Trigonal AsP2S6 from first principles

This crystal was built from AsS2 (P21) by relaxing it anew from the octahedral (1T) structure, then replacing 66.7% of the As by P in an ordered pattern.

We optimised the atoms and lattice with plane-wave r2SCAN+D3(BJ) in VASP, keeping the symmetry. We then ran the hybrid HSE06+D3(BJ) (VASP) on the result. For comparison we relaxed it with rev-vdW-DF2 (VASP).

Computing times, on virtual CPUs of a shared AMD EPYC server
Method | k-points | One run
r2SCAN+D3(BJ) (VASP) | 5×6×6 | 1.7 min on 1 CPU
rev-vdW-DF2 (VASP) | 5×6×6 | 54 s on 1 CPU
r2SCAN+rVV10 (VASP) | 5×6×6 | 1.9 min on 1 CPU
HSE06+D3(BJ) (VASP) | 6×6×6 | 3.6 min on 16 CPUs
RPA@r2SCAN (VASP) | n/a | 48 min on 16 CPUs
One run is the wall time to compute the 9-atom cell from scratch, at fixed geometry with those k-points, plus any analysis of its bands, orbitals and charges, which differs between methods. HSE06+D3(BJ) (VASP) takes its exact exchange from every second k-point along each axis. The RPA's time for a cell covers about twenty starts of its program, on the primitive cell and several k-meshes, which count as one run.

The formation energy's elemental references include orthorhombic P and the S8 molecule. HSE06+D3(BJ) tends to make a metal's bands too wide and its moments too large, so a GGA is often nearer to measurement. The density of states is a broadened average over interpolated bands, and can be 20% or more from the value at the Fermi level itself.

data_AsP2S6
_symmetry_space_group_name_H-M 'P-31m'
_symmetry_Int_Tables_number 162
_cell_length_a 5.766
_cell_length_b 5.766
_cell_length_c 5.885
_cell_angle_alpha 90
_cell_angle_beta 90
_cell_angle_gamma 120
loop_
_atom_site_label
_atom_site_fract_x
_atom_site_fract_y
_atom_site_fract_z
P1 0.3333 0.6667 0
As1 0 0 0
S1 0 0.362 0.2333

Property | r2SCAN+D3(BJ) | HSE06+D3(BJ) | rev-vdW-DF2
Formation energy (eV/atom) | −0.092 | n/a | −0.142
Volume per atom (Å³) | 18.83 | n/a | 19.08
Bulk modulus (GPa) | 44 | n/a | 40
Density of states within 0.4 eV of E_F (states/eV per atom) | 0.33 | 0.27 | 0.35
Shear modulus (GPa) | 22 | n/a | 20

It has no band gap in r2SCAN+D3(BJ), and the states at the Fermi level are mainly S p and P s. It has none in HSE06+D3(BJ) either. PBEsol+D3(BJ) in the program GPAW disagrees on the volume per atom, giving 17.29 Å³.

At 0 K, rev-vdW-DF2 finds no imaginary vibration at the zone centre. Its r2SCAN+D3(BJ) energy of mixing from AsS2 and PS2 in the P-3m1 structure is −17 meV/atom. The RPA's numerical error is about 5 meV per atom in a crystal with a clear gap and 15 in one without, or at times three times that, so it doesn't resolve smaller differences. In RPA@r2SCAN (VASP), at the r2SCAN+D3(BJ) geometry, this crystal's formation energy from the elements is −0.063 eV/atom, and its energy of mixing from AsS2 and PS2 in the P-3m1 structure is −12.4 meV/atom.